Relaxed structures: NaZnAsO4

In NaZnAsO4, one Zn atom in 5 was replaced by Al, Sb or Hg. All runs used one cell of 35 atoms, in which the atoms and the lattice relaxed.

Al substituting for Zn in NaZnAsO4 (I-4), 1 in 5, relaxed in r2SCAN (VASP):
{"group": "I-4", "cell": {"a": 11.33, "c": 7.883}, "sites": [["Al", "2b", 0, 0, 0.5], ["As", "2d", 0, 0.5, 0.75], ["As", "8g", 0.1016, 0.8051, 0.2553], ["Na", "2c", 0, 0.5, 0.25], ["Na", "8g", 0.1034, 0.7964, 0.7558], ["O", "8g", 0.0084, 0.1296, 0.3779], ["O", "8g", 0.0369, 0.692, 0.1486], ["O", "8g", 0.0549, 0.6133, 0.6302], ["O", "8g", 0.0838, 0.1552, 0.8685], ["O", "8g", 0.2127, 0.7503, 0.3779], ["Zn", "8g", 0.1002, 0.3004, 0.0001]]}

Al substituting for Zn in NaZnAsO4 (I-4), 1 in 5, relaxed in PBEsol (VASP):
{"group": "I-4", "cell": {"a": 11.414, "c": 7.841}, "sites": [["Al", "2b", 0, 0, 0.5], ["As", "2d", 0, 0.5, 0.75], ["As", "8g", 0.1015, 0.8048, 0.2547], ["Na", "2c", 0, 0.5, 0.25], ["Na", "8g", 0.1033, 0.7955, 0.7569], ["O", "8g", 0.0095, 0.1299, 0.3779], ["O", "8g", 0.0374, 0.6914, 0.1458], ["O", "8g", 0.0552, 0.6134, 0.6287], ["O", "8g", 0.0838, 0.1555, 0.8703], ["O", "8g", 0.2126, 0.75, 0.3795], ["Zn", "8g", 0.1004, 0.3004, 0.0002]]}

Sb substituting for Zn in NaZnAsO4 (I-4), 1 in 5, spin-polarized, relaxed in r2SCAN (VASP):
35
Lattice="-0.1983 0.0526 -8.4116 2.6397 7.3044 4.2177 7.4577 -2.395 -4.0097" pbc="T T T"
O 8.36 1.49 -9.238
O 6.282 -1.724 -9.101
Na 4.757 0.115 -8.768
As 7.294 2.478 -8.346
O 1.258 1.176 -8.063
O 8.313 3.526 -7.469
O 6.323 1.434 -7.413
O 3.34 -0.649 -7.019
Zn 7.064 0.21 -6.138
Zn 7.672 4.693 -6.089
Sb 2.343 0.651 -6.048
O 3.912 5.385 -5.572
O 6.27 3.967 -4.956
O 5.993 -0.717 -4.848
O 3.746 0.91 -4.464
As 5.056 5.039 -4.288
Na 7.531 2.448 -3.8
As 5.01 0.05 -3.705
Na 2.37 2.644 -3.469
O 4.191 4.017 -3.206
O 0.576 1.111 -2.989
O 9.253 3.65 -2.89
O 5.934 1.16 -2.802
O 4.317 -1.117 -2.688
Zn 5.041 2.762 -2.036
O 3.471 1.744 -1.439
O 1.212 3.395 -1.252
O 6.413 3.396 -0.824
O 3.857 6.546 -0.709
As 2.299 2.387 -0.393
As 2.552 7.249 0.196
Na 5.134 4.946 0.573
O 3.199 3.31 0.725
Zn 2.556 4.471 2.112
Na 2.569 7.131 3.495

Sb substituting for Zn in NaZnAsO4 (I-4), 1 in 5, spin-polarized, relaxed in PBEsol (VASP):
35
Lattice="-0.1906 0.0627 -8.3631 2.6597 7.3712 4.1822 7.5332 -2.4143 -3.9924" pbc="T T T"
O 8.456 1.523 -9.211
O 6.347 -1.723 -9.074
Na 4.833 0.131 -8.711
As 7.378 2.509 -8.302
O 1.261 1.215 -8
O 6.412 1.443 -7.362
O 8.4 3.576 -7.425
O 3.304 -0.69 -7.051
Zn 7.181 0.21 -6.111
Zn 7.726 4.76 -6.07
Sb 2.345 0.643 -6.042
O 3.946 5.473 -5.529
O 6.066 -0.717 -4.859
O 6.338 4.02 -4.943
O 3.793 0.924 -4.485
As 5.113 5.094 -4.242
Na 7.603 2.487 -3.783
As 5.066 0.058 -3.713
Na 2.411 2.68 -3.48
O 4.241 4.037 -3.171
O 0.606 1.127 -2.985
O 9.344 3.699 -2.879
O 5.993 1.172 -2.789
O 4.36 -1.123 -2.693
Zn 5.09 2.764 -2.029
O 3.516 1.757 -1.415
O 1.242 3.435 -1.25
O 6.464 3.418 -0.828
O 3.873 6.593 -0.748
As 2.329 2.419 -0.374
As 2.572 7.321 0.171
Na 5.175 4.99 0.563
O 3.231 3.325 0.777
Zn 2.582 4.55 2.113
Na 2.586 7.204 3.481

Hg substituting for Zn in NaZnAsO4 (I-4), 1 in 5, relaxed in r2SCAN (VASP):
{"group": "I-4", "cell": {"a": 11.074, "c": 8.373}, "sites": [["As", "2b", 0, 0, 0.5], ["As", "8g", 0.0893, 0.2965, 0.9671], ["Hg", "2c", 0, 0.5, 0.25], ["Na", "2a", 0, 0, 0], ["Na", "8g", 0.096, 0.2927, 0.5777], ["O", "8g", 0.031, 0.6382, 0.0577], ["O", "8g", 0.038, 0.1753, 0.8603], ["O", "8g", 0.0453, 0.1236, 0.3948], ["O", "8g", 0.1056, 0.6582, 0.6604], ["O", "8g", 0.1952, 0.2516, 0.1012], ["Zn", "8g", 0.1206, 0.8208, 0.7504]]}

Hg substituting for Zn in NaZnAsO4 (I-4), 1 in 5, relaxed in PBEsol (VASP):
{"group": "I-4", "cell": {"a": 11.191, "c": 8.322}, "sites": [["As", "2d", 0, 0.5, 0.75], ["As", "8g", 0.0905, 0.796, 0.2195], ["Hg", "2b", 0, 0, 0.5], ["Na", "2c", 0, 0.5, 0.25], ["Na", "8g", 0.096, 0.794, 0.8224], ["O", "8g", 0.0296, 0.1395, 0.3123], ["O", "8g", 0.0386, 0.6759, 0.11], ["O", "8g", 0.0471, 0.6226, 0.6431], ["O", "8g", 0.1045, 0.1581, 0.9086], ["O", "8g", 0.1969, 0.7497, 0.3534], ["Zn", "8g", 0.1178, 0.3186, 0.0001]]}
